Crystal record: Al8Se5S3 (P3m1)

Al8Se5S3 was modelled from Ga8Se5S3 (P3m1; itself made from GaSe by substitution) by replacing Ga by Al.

How was it computed?
Our DFT code relaxed the cell in PBE+D3(BJ), with our DFT code's soft PAW datasets, plane waves to 420 eV, Gaussian smearing of 0.02 eV. That geometry also served for the hybrid HSE06@PBE (GPAW) and r2SCAN+D3(BJ) (GPAW).

The HSE06@PBE k-mesh misses a band edge, which was reached by a step of 0.14 eV along the PBE+D3(BJ) bands. The formation energy's elemental references include the S8 molecule.

Where are the atoms?
The crystal is trigonal (P3m1). Its primitive cell in POSCAR format:
Al8Se5S3
1.0
-1.8308 -3.171 0
3.6616 0 0
0 0 32.1323
S Al Se
3 8 5
Direct
0 0 0.0708
0.6667 0.3333 0.8229
0.6667 0.3333 0.6798
0.3333 0.6667 0.0392
0.3333 0.6667 0.4635
0 0 0.2076
0 0 0.2874
0.3333 0.6667 0.5433
0.3333 0.6667 0.9593
0 0 0.7114
0 0 0.7913
0 0 0.426
0.6667 0.3333 0.3249
0.6667 0.3333 0.1701
0 0 0.9219
0 0 0.5808

What does the calculation predict?
Property | Method and value
Band gap (eV) | PBE+D3(BJ) gives 1.20, HSE06@PBE gives 1.94, r2SCAN+D3(BJ) gives 1.56
Formation energy (eV/atom) | PBE+D3(BJ) gives −0.748
Volume per atom (Å³) | PBE+D3(BJ) gives 23.32
Bulk modulus (GPa) | PBE+D3(BJ) gives 32

In PBE+D3(BJ) the gap is indirect; the valence edge is mainly Se p and S p.

What is known of its stability?
At 0 K, PBE+D3(BJ) finds a vibration that is very soft or unstable.

Computing times, on virtual CPUs of a shared Intel Xeon (Granite Rapids) server
Method | k-points | One run
PBE+D3(BJ) (our DFT code) | 8×8×1 | not given
r2SCAN+D3(BJ) (GPAW) | 8×8×1 | 5.3 min on 2 CPUs
HSE06@PBE (GPAW) | 5×5×1 | 3.2 min on 2 CPUs
One run is the wall time to compute the 16-atom cell from scratch, at fixed geometry with those k-points, plus any analysis of its bands, orbitals and charges, which differs between methods.